Relaxed structures: Ag3SbS2Se2

In Ag3SbS2Se2, one S atom in 8 was replaced by O, P or Cl. All runs used one cell of 32 atoms, in which the atoms and the lattice relaxed.

Ag3SbS2Se2 (C2), relaxed in r2SCAN+rVV10:
{"group": "C2", "cell": {"a": 12.629, "b": 5.701, "c": 6.152, "beta": 118.64}, "sites": [["Ag", "2a", 0, 0.1027, 0], ["Ag", "4c", 0.2193, 0.4456, 0.2692], ["S", "4c", 0.1099, 0.7738, 0.3508], ["Sb", "2b", 0, 0.5462, 0.5], ["Se", "4c", 0.1436, 0.2713, 0.8353]]}

O substituting for S in Ag3SbS2Se2 (C2), 1 in 8, relaxed in r2SCAN:
32
Lattice="2.6773 5.825 -5.4017 -2.6669 5.7999 5.3734 12.8465 0.0089 -0.248" pbc="T T T"
Ag 11.084 5.686 -4.031
S 3.144 4.517 -3.456
O 9.327 7.078 -3.43
Sb 14.158 3.162 -3.016
Sb 7.847 6.047 -2.826
S 12.306 4.432 -2.195
Ag 10.466 8.528 -2.145
S 6.048 7.393 -2.016
Ag 10.717 2.573 -1.589
Ag 4.182 5.75 -1.518
Se 8.717 4.503 -1.026
Se 8.728 10.367 -1.004
Se 2.072 1.598 -0.912
Se 2.183 7.471 -0.753
Ag 12.725 0.395 -0.276
Ag 6.46 3.428 -0.254
Ag 12.823 6.175 -0.32
Ag 6.563 9.166 -0.086
Se 10.685 7.524 0.449
Se 10.542 1.515 0.746
Se 4.346 10.406 0.653
Se 4.314 4.446 0.762
Ag 8.839 5.725 1.298
Ag 2.269 2.687 1.456
Ag 2.416 8.744 1.588
S 0.432 4.375 1.842
S 6.959 7.354 1.767
Sb 5.156 6.02 2.564
Sb -1.348 3.065 2.745
S 9.645 4.376 3.236
S 3.34 7.319 3.425
Ag 1.404 5.732 3.674

O substituting for S in Ag3SbS2Se2 (C2), 1 in 8, relaxed in PBEsol:
32
Lattice="2.6842 5.6851 -5.5005 -2.6929 5.6274 5.4264 12.4337 -0.0116 -0.4956" pbc="T T T"
Ag 10.756 5.462 -4.359
S 3.153 4.466 -3.601
O 9.185 6.971 -3.633
Sb 13.751 3.113 -3.296
Sb 7.671 5.971 -3.021
S 11.904 4.39 -2.419
S 5.82 7.277 -2.17
Ag 10.306 8.12 -2.019
Ag 10.474 2.457 -1.808
Ag 4.196 5.482 -1.589
Se 8.541 4.35 -1.241
Se 8.513 10.058 -1.222
Se 2.134 1.514 -0.977
Se 2.207 7.207 -0.914
Ag 12.398 6.146 -0.596
Ag 12.373 0.457 -0.505
Ag 6.244 3.499 -0.455
Ag 6.295 9.028 -0.31
Se 10.186 7.129 0.34
Se 10.129 1.432 0.469
Se 4.076 10.043 0.588
Se 4.084 4.252 0.653
Ag 8.246 5.334 1.074
Ag 2.032 2.54 1.341
Ag 2.123 8.316 1.381
S 6.713 7.219 1.56
S 0.427 4.37 1.805
Sb 11.073 3.032 2.228
Sb 4.917 5.897 2.443
S 9.207 4.286 3.075
S 3.099 7.203 3.347
Ag 1.44 5.41 3.776

O substituting for S in Ag3SbS2Se2 (C2), 1 in 8, relaxed in r2SCAN+rVV10:
32
Lattice="2.6889 5.6474 -5.4098 -2.7086 5.6858 5.4341 12.6147 -0.026 -0.4282" pbc="T T T"
Ag 10.826 5.464 -4.191
O 9.135 6.953 -3.631
S 3.152 4.412 -3.525
Sb 13.906 3.082 -3.229
Sb 7.678 5.923 -2.935
S 12.119 4.365 -2.314
Ag 10.368 8.226 -2.235
S 5.892 7.234 -2.063
Ag 10.615 2.441 -1.751
Ag 4.274 5.38 -1.512
Se 8.616 4.346 -1.192
Se 8.615 10.061 -1.065
Se 2.143 1.514 -1.027
Se 2.265 7.214 -0.843
Ag 12.579 6.214 -0.463
Ag 12.538 0.542 -0.377
Ag 6.34 9.072 -0.172
Ag 6.5 3.259 0.012
Se 10.337 7.271 0.361
Se 10.255 1.506 0.604
Se 4.08 10.095 0.693
Se 4.192 4.255 0.787
Ag 8.461 5.349 1.169
Ag 2.045 2.512 1.336
Ag 2.126 8.277 1.518
S 6.8 7.192 1.645
S 0.405 4.356 1.805
Sb 5.015 5.899 2.53
Sb -1.357 3.077 2.769
S 9.448 4.328 3.203
S 3.272 7.224 3.468
Ag 1.508 5.468 3.717

P substituting for S in Ag3SbS2Se2 (C2), 1 in 8, relaxed in r2SCAN:
32
Lattice="2.6366 5.8966 -5.3132 -2.6152 5.8578 5.2808 13.1874 0.0239 0.0299" pbc="T T T"
Ag 11.696 6.01 -3.761
S 3.158 4.434 -3.372
P 9.888 7.535 -3.382
Sb 1.322 3.078 -2.654
Sb 7.991 6.121 -2.692
S 12.647 4.478 -1.999
S 6.063 7.367 -1.945
Ag 4.068 5.902 -1.579
Ag 10.659 8.87 -1.545
Ag 10.626 3.08 -1.444
Se 8.553 4.564 -0.754
Se 2.14 1.681 -0.712
Se 2.099 7.527 -0.748
Se 8.681 10.444 -0.7
Ag 0.08 0.162 -0.027
Ag 13.202 6.045 -0.025
Ag 6.601 8.917 0.027
Ag 6.513 3.021 0.078
Se 11.16 1.635 0.734
Se 4.479 4.611 0.727
Se 11.118 7.537 0.711
Se 4.548 10.447 0.735
Ag 9.153 5.887 1.443
Ag 2.572 8.86 1.529
Ag 2.544 2.984 1.607
S 0.514 4.439 1.929
S 7.161 7.363 2.024
Sb 11.879 3.088 2.666
Sb 5.297 6.024 2.657
S 10.044 4.472 3.334
S 3.422 7.346 3.327
Ag 1.446 5.832 3.791

P substituting for S in Ag3SbS2Se2 (C2), 1 in 8, relaxed in PBEsol:
32
Lattice="2.5975 5.7985 -5.2416 -2.5759 5.7608 5.2104 13.0669 0.024 0.0672" pbc="T T T"
Ag 11.613 5.924 -3.699
S 3.159 4.386 -3.325
P 9.828 7.445 -3.328
Sb 1.295 3.023 -2.609
Sb 7.916 6.026 -2.646
S 12.475 4.438 -1.925
S 5.961 7.263 -1.887
Ag 4.011 5.812 -1.53
Ag 10.582 8.753 -1.492
Ag 10.522 3.022 -1.404
Se 8.482 4.466 -0.689
Se 2.069 7.363 -0.681
Se 2.12 1.611 -0.649
Se 8.606 10.234 -0.623
Ag 0.074 0.131 -0.013
Ag 13.073 5.913 0.027
Ag 6.554 8.757 0.038
Ag 6.45 2.971 0.07
Se 11.06 1.585 0.711
Se 4.432 4.497 0.693
Se 11.015 7.389 0.687
Se 4.508 10.235 0.707
Ag 9.071 5.816 1.442
Ag 2.55 8.714 1.517
Ag 2.533 2.934 1.59
S 0.561 4.389 1.901
S 7.135 7.279 1.998
Sb 5.256 5.924 2.645
Sb 11.776 3.038 2.676
S 9.923 4.454 3.324
S 3.35 7.252 3.314
Ag 1.436 5.743 3.758

Cl substituting for S in Ag3SbS2Se2 (C2), 1 in 8, relaxed in r2SCAN:
32
Lattice="2.751 5.8658 -5.2776 -2.6396 5.7941 5.2534 13.4863 0.1214 0.0106" pbc="T T T"
Ag 12.604 5.92 -4.123
Cl 10.875 7.818 -3.418
S 3.213 4.383 -3.343
Sb 8.031 6.307 -2.781
Sb 14.842 3.155 -2.629
S 12.961 4.533 -2.055
S 5.968 7.205 -1.831
Ag 10.796 3.307 -1.627
Ag 4.012 5.713 -1.394
Ag 11.175 9.271 -1.219
Se 8.711 4.686 -0.895
Se 2.283 1.72 -0.692
Se 2.098 7.474 -0.729
Se 8.778 10.236 -0.67
Ag 13.488 6.096 -0.107
Ag 0.231 0.203 0.006
Ag 6.757 3.106 -0.036
Ag 6.59 8.784 0.08
Se 11.624 1.864 0.531
Se 11.389 7.501 0.714
Se 4.624 4.404 0.804
Se 4.554 10.306 0.811
Ag 9.309 5.89 1.318
Ag 2.604 8.719 1.611
Ag 2.531 2.95 1.714
S 0.537 4.455 1.921
S 7.294 7.26 2.077
Sb 12.181 3.2 2.598
Sb 5.422 5.905 2.697
S 10.416 4.677 3.25
S 3.534 7.231 3.381
Ag 1.534 5.724 3.845

Cl substituting for S in Ag3SbS2Se2 (C2), 1 in 8, relaxed in PBEsol:
32
Lattice="2.7114 5.7608 -5.2149 -2.6157 5.7043 5.1989 13.3156 0.1028 0.0045" pbc="T T T"
Ag 12.446 5.782 -4.065
Cl 10.717 7.655 -3.424
S 3.231 4.361 -3.328
Sb 7.949 6.276 -2.734
Sb 14.657 3.109 -2.618
S 12.74 4.472 -2.009
S 5.852 7.121 -1.768
Ag 10.64 3.238 -1.616
Ag 3.947 5.623 -1.365
Ag 11.032 9.02 -1.223
Se 8.593 4.592 -0.862
Se 2.276 1.659 -0.662
Se 8.704 10.02 -0.651
Se 2.066 7.304 -0.631
Ag 6.64 3.044 -0.073
Ag 13.304 5.957 -0.081
Ag 0.215 0.212 -0.016
Ag 6.55 8.652 0.089
Se 11.452 1.794 0.475
Se 11.211 7.31 0.689
Se 4.532 4.276 0.761
Se 4.534 10.145 0.804
Ag 9.164 5.768 1.328
Ag 2.593 8.625 1.602
Ag 2.479 2.876 1.668
S 0.549 4.387 1.902
S 7.245 7.184 2.021
Sb 12.011 3.102 2.588
Sb 5.348 5.808 2.65
S 10.225 4.599 3.234
S 3.429 7.125 3.345
Ag 1.497 5.62 3.802

Cl substituting for S in Ag3SbS2Se2 (C2), 1 in 8, relaxed in r2SCAN+rVV10:
32
Lattice="2.7447 5.7446 -5.225 -2.658 5.6859 5.201 13.4638 0.0907 -0.0165" pbc="T T T"
Ag 12.679 5.685 -4.322
S 3.215 4.215 -3.415
Cl 10.906 7.502 -3.388
Sb 7.967 6.309 -2.695
Sb 14.798 3.06 -2.618
S 12.985 4.534 -2.095
Ag 10.814 3.397 -1.78
S 5.923 7.155 -1.671
Ag 4.049 5.564 -1.547
Ag 11.223 9.016 -1.225
Se 8.665 4.561 -0.931
Se 2.132 7.273 -0.753
Se 8.74 9.846 -0.762
Se 2.358 1.631 -0.718
Ag 13.4 6.097 -0.11
Ag 0.239 0.329 0.095
Ag 6.747 3.055 0.12
Ag 6.488 8.761 0.282
Se 11.561 1.879 0.4
Se 4.552 4.313 0.73
Se 11.231 7.287 0.734
Se 4.4 10.211 0.867
Ag 9.168 5.595 1.355
Ag 2.587 8.427 1.622
Ag 2.504 2.831 1.669
S 0.519 4.358 1.819
S 7.27 7.095 2.089
Sb 12.146 3.102 2.528
Sb 5.383 5.749 2.658
S 10.423 4.587 3.253
S 3.542 7.068 3.435
Ag 1.595 5.492 3.725
